Relaxed structures: LiNbOsSn

Films of LiNbOsSn with (110) faces were cut to different thicknesses. Each has the bulk's composition, and bare surfaces. The in-plane lattice was held at the bulk's, and all atoms relaxed.

The (110) surface of LiNbOsSn (F-43m), 6.7 Å film, relaxed in r2SCAN:
12
Lattice="6.3305 0 0 0 4.4763 0 0 0 17.4515" pbc="T T F"
Li 3.001 2.238 5.591
Sn 1.633 0 6.355
Nb 4.791 0 6.661
Os 6.325 2.238 6.65
Li 0.178 0 8.726
Os 3.199 0 8.726
Nb 1.585 2.238 8.726
Sn 4.684 2.238 8.726
Nb 4.791 0 10.79
Os 6.325 2.238 10.801
Sn 1.633 0 11.096
Li 3.001 2.238 11.86

The (110) surface of LiNbOsSn (F-43m), 6.7 Å film, relaxed in PBEsol:
12
Lattice="6.2953 0 0 0 4.4515 0 0 0 17.4515" pbc="T T F"
Li 3.016 2.226 5.739
Sn 1.604 0 6.365
Nb 4.77 0 6.669
Os 6.286 2.226 6.67
Li 0.173 0 8.726
Os 3.168 0 8.726
Nb 1.581 2.226 8.726
Sn 4.645 2.226 8.726
Nb 4.77 0 10.782
Os 6.286 2.226 10.782
Sn 1.604 0 11.087
Li 3.016 2.226 11.712

The (110) surface of LiNbOsSn (F-43m), 8.9 Å film, relaxed in r2SCAN:
16
Lattice="6.3305 0 0 0 4.4763 0 0 0 19.6772" pbc="T T F"
Li 2.986 2.238 5.61
Sn 1.626 0 6.36
Nb 4.777 0 6.632
Os 6.321 2.238 6.644
Nb 1.618 2.238 8.639
Li 0.056 0 8.743
Os 3.205 0 8.707
Sn 4.732 2.238 8.746
Sn 1.567 0 10.931
Li 3.221 2.238 10.934
Nb 4.784 0 11.038
Os 0.04 2.238 10.97
Os 3.156 0 13.034
Nb 1.612 2.238 13.045
Sn 4.791 2.238 13.317
Li 6.151 0 14.067

The (110) surface of LiNbOsSn (F-43m), 8.9 Å film, relaxed in PBEsol:
16
Lattice="6.2953 0 0 0 4.4515 0 0 0 19.6772" pbc="T T F"
Li 3.028 2.226 5.82
Sn 1.588 0 6.373
Nb 4.763 0 6.642
Os 6.273 2.226 6.68
Nb 1.613 2.226 8.647
Li 0.047 0 8.747
Os 3.172 0 8.698
Sn 4.697 2.226 8.768
Sn 1.549 0 10.909
Li 3.195 2.226 10.93
Nb 4.76 0 11.031
Os 0.024 2.226 10.979
Os 3.126 0 12.997
Nb 1.616 2.226 13.035
Sn 4.736 2.226 13.305
Li 6.176 0 13.858

The (110) surface of LiNbOsSn (F-43m), 11.1 Å film, relaxed in r2SCAN:
20
Lattice="6.3305 0 0 0 4.4763 0 0 0 21.9029" pbc="T T F"
Li 2.984 2.238 5.591
Sn 1.627 0 6.351
Nb 4.769 0 6.634
Os 6.319 2.238 6.639
Nb 1.604 2.238 8.643
Li 0.078 0 8.732
Os 3.207 0 8.715
Sn 4.729 2.238 8.74
Sn 1.592 0 10.951
Nb 4.765 0 10.951
Os 0.024 2.238 10.951
Li 3.125 2.238 10.951
Li 0.078 0 13.171
Os 3.207 0 13.188
Sn 4.729 2.238 13.163
Nb 1.604 2.238 13.26
Nb 4.769 0 15.269
Os 6.319 2.238 15.264
Sn 1.627 0 15.552
Li 2.984 2.238 16.312

The (110) surface of LiNbOsSn (F-43m), 11.1 Å film, relaxed in PBEsol:
20
Lattice="6.2953 0 0 0 4.4515 0 0 0 21.9029" pbc="T T F"
Li 3.028 2.226 5.86
Sn 1.587 0 6.372
Nb 4.765 0 6.635
Os 6.273 2.226 6.686
Os 3.18 0 8.713
Nb 1.599 2.226 8.66
Li 0.069 0 8.751
Sn 4.69 2.226 8.763
Sn 1.585 0 10.951
Nb 4.73 0 10.951
Os 0.014 2.226 10.951
Li 3.095 2.226 10.951
Sn 4.69 2.226 13.14
Li 0.069 0 13.152
Os 3.18 0 13.19
Nb 1.599 2.226 13.243
Os 6.273 2.226 15.217
Nb 4.765 0 15.268
Sn 1.587 0 15.531
Li 3.028 2.226 16.043

The (110) surface of LiNbOsSn (F-43m), 13.4 Å film, relaxed in r2SCAN:
24
Lattice="6.3305 0 0 0 4.4763 0 0 0 24.1287" pbc="T T F"
Li 2.978 2.238 5.587
Sn 1.626 0 6.342
Nb 4.771 0 6.617
Os 6.316 2.238 6.628
Nb 1.602 2.238 8.635
Li 0.071 0 8.727
Os 3.201 0 8.701
Sn 4.727 2.238 8.731
Sn 1.592 0 10.943
Li 3.157 2.238 10.941
Nb 4.762 0 10.953
Os 0.015 2.238 10.955
Os 3.181 0 13.174
Li 6.322 0 13.187
Nb 1.596 2.238 13.176
Sn 4.758 2.238 13.186
Sn 1.562 0 15.398
Os 0.035 2.238 15.427
Li 3.236 2.238 15.402
Nb 4.768 0 15.493
Os 3.151 0 17.501
Nb 1.605 2.238 17.511
Sn 4.791 2.238 17.787
Li 6.143 0 18.542

The (110) surface of LiNbOsSn (F-43m), 13.4 Å film, relaxed in PBEsol:
24
Lattice="6.2953 0 0 0 4.4515 0 0 0 24.1287" pbc="T T F"
Li 3.025 2.226 5.826
Sn 1.589 0 6.373
Nb 4.764 0 6.633
Os 6.271 2.226 6.678
Os 3.174 0 8.711
Nb 1.601 2.226 8.654
Li 0.063 0 8.75
Sn 4.692 2.226 8.762
Sn 1.579 0 10.944
Nb 4.729 0 10.961
Os 0.006 2.226 10.967
Li 3.132 2.226 10.952
Os 3.154 0 13.162
Li 6.279 0 13.177
Nb 1.582 2.226 13.168
Sn 4.726 2.226 13.185
Sn 1.544 0 15.366
Os 0.026 2.226 15.418
Li 3.211 2.226 15.378
Nb 4.749 0 15.475
Os 3.123 0 17.451
Nb 1.617 2.226 17.495
Sn 4.736 2.226 17.755
Li 6.172 0 18.302
